Relaxed structures: Cd2Hg2Zn4SeS7

Shear strain was applied to Cd2Hg2Zn4SeS7 between [010] and [001]. The strain is the decrease of the right angle between them, in hundredths of a radian. Indices refer to the conventional cell of the ordered crystal (Pm). On the hexagonal axes of the simpler crystal in which Se and S aren't told apart, [010] is of the type <11-20>. Only the atoms relaxed in the strained cells.

Cd2Hg2Zn4SeS7 (Pm), relaxed in r2SCAN (VASP):
{"group": "Pm", "cell": {"a": 6.932, "b": 4.003, "c": 13.429, "beta": 99.9}, "sites": [["Cd", "1a", 0.0008, 0, 0.0041], ["Cd", "1b", 0.4999, 0.5, 0.9974], ["Hg", "1a", 0.4987, 0, 0.4921], ["Hg", "1b", 0.9994, 0.5, 0.4957], ["S", "1a", 0.1943, 0, 0.5738], ["S", "1a", 0.4325, 0, 0.3016], ["S", "1a", 0.689, 0, 0.0751], ["S", "1b", 0.1947, 0.5, 0.076], ["S", "1b", 0.435, 0.5, 0.8048], ["S", "1b", 0.6895, 0.5, 0.5724], ["S", "1b", 0.933, 0.5, 0.303], ["Se", "1a", 0.9362, 0, 0.8057], ["Zn", "1a", 0.2598, 0, 0.7486], ["Zn", "1a", 0.7487, 0, 0.2511], ["Zn", "1b", 0.2488, 0.5, 0.2513], ["Zn", "1b", 0.7397, 0.5, 0.7472]]}

Cd2Hg2Zn4SeS7 (Pm), +1.5% shear strain between [010] and [001], relaxed in r2SCAN (VASP):
16
Lattice="-4.0031 -0.0301 0 -0.009 -1.1963 6.8281 0.1005 13.4294 0.0079" pbc="T T T"
Cd -3.989 0.024 0.006
S -1.993 0.772 1.33
S -3.946 7.444 1.33
Zn -1.987 3.061 1.702
Zn 0.071 9.744 1.78
S 0.013 3.533 2.956
S -1.933 10.273 2.976
Hg -3.935 5.983 3.408
Cd -1.896 12.782 3.421
S 0.001 0.183 4.705
S -1.943 6.848 4.712
Zn 0.008 2.475 5.115
Zn -1.935 9.135 5.056
S -1.994 2.938 6.374
Se 0.064 9.7 6.398
Hg -1.949 5.447 6.827

Cd2Hg2Zn4SeS7 (Pm), +1.5% shear strain between [010] and [001], relaxed in PBEsol (VASP):
16
Lattice="-3.978 -0.0298 0 -0.0089 -1.1905 6.7854 0.0999 13.3195 0" pbc="T T T"
Cd -3.966 0.026 0.005
S -1.982 0.759 1.32
S 0.053 7.406 1.312
Zn -1.967 3.036 1.699
Zn 0.07 9.667 1.764
S 0.019 3.5 2.945
S -1.921 10.19 2.948
Hg -3.92 5.937 3.377
Cd -1.885 12.677 3.391
S 0 0.172 4.673
S -1.937 6.785 4.673
Zn -1.924 9.065 5.014
Zn 0.017 2.45 5.092
S -1.974 2.909 6.34
Se 0.062 9.616 6.351
Hg -1.941 5.402 6.774

Cd2Hg2Zn4SeS7 (Pm), +3% shear strain between [010] and [001], relaxed in r2SCAN (VASP):
16
Lattice="-4.0031 -0.0602 0 -0.018 -1.1963 6.8281 0.201 13.4294 0.0079" pbc="T T T"
Cd -3.973 -0.006 0.006
S -1.981 0.756 1.33
S -3.889 7.416 1.331
Zn -1.971 3.045 1.702
Zn 0.14 9.748 1.779
S 0.028 3.532 2.957
S -1.868 10.259 2.976
Hg -3.867 5.952 3.407
Cd -1.788 12.767 3.422
S -3.999 0.123 4.706
S -1.885 6.831 4.711
Zn 0.023 2.474 5.116
Zn -1.882 9.118 5.055
S -1.982 2.923 6.375
Se 0.118 9.701 6.397
Hg -1.894 5.432 6.828

Cd2Hg2Zn4SeS7 (Pm), +3% shear strain between [010] and [001], relaxed in PBEsol (VASP):
16
Lattice="-3.978 -0.0597 0 -0.0179 -1.1905 6.7854 0.1998 13.3195 0" pbc="T T T"
Cd -3.953 -0.004 0.005
S -1.973 0.744 1.32
S 0.107 7.406 1.311
Zn -1.947 3.021 1.7
Zn 0.139 9.667 1.763
S 0.038 3.501 2.945
S -1.855 10.175 2.947
Hg -3.859 5.908 3.377
Cd -1.781 12.662 3.391
S 0.001 0.172 4.674
S -1.884 6.77 4.672
Zn -1.86 9.05 5.013
Zn 0.033 2.45 5.092
S -1.96 2.894 6.341
Se 0.124 9.617 6.351
Hg -1.89 5.388 6.774

Cd2Hg2Zn4SeS7 (Pm), +4.5% shear strain between [010] and [001], relaxed in r2SCAN (VASP):
16
Lattice="-4.0031 -0.0902 -0.0001 -0.027 -1.1963 6.8281 0.3016 13.4294 0.0079" pbc="T T T"
Cd -3.956 -0.036 0.006
S -1.97 0.741 1.33
S -3.832 7.385 1.331
Zn -1.955 3.03 1.703
Zn 0.204 9.747 1.777
S 0.043 3.533 2.958
S -1.805 10.244 2.975
Hg -3.799 5.921 3.408
Cd -1.68 12.751 3.422
S -3.995 0.093 4.705
S -1.827 6.816 4.711
Zn 0.037 2.474 5.117
Zn -1.824 9.104 5.054
S -1.969 2.908 6.376
Se 0.174 9.702 6.397
Hg -1.84 5.417 6.829

Cd2Hg2Zn4SeS7 (Pm), +4.5% shear strain between [010] and [001], relaxed in PBEsol (VASP):
16
Lattice="-3.978 -0.0895 0 -0.0268 -1.1905 6.7854 0.2997 13.3195 0" pbc="T T T"
Cd -3.941 -0.034 0.005
S -1.965 0.729 1.32
S 0.161 7.406 1.31
Zn -1.925 3.006 1.701
Zn 0.209 9.667 1.762
S 0.057 3.501 2.947
S -1.788 10.16 2.947
Hg -3.802 5.878 3.376
Cd -1.677 12.647 3.391
S 0.001 0.172 4.674
S -1.832 6.754 4.671
Zn -1.795 9.035 5.012
Zn 0.051 2.451 5.093
S -1.945 2.879 6.342
Se 0.186 9.617 6.35
Hg -1.842 5.373 6.773
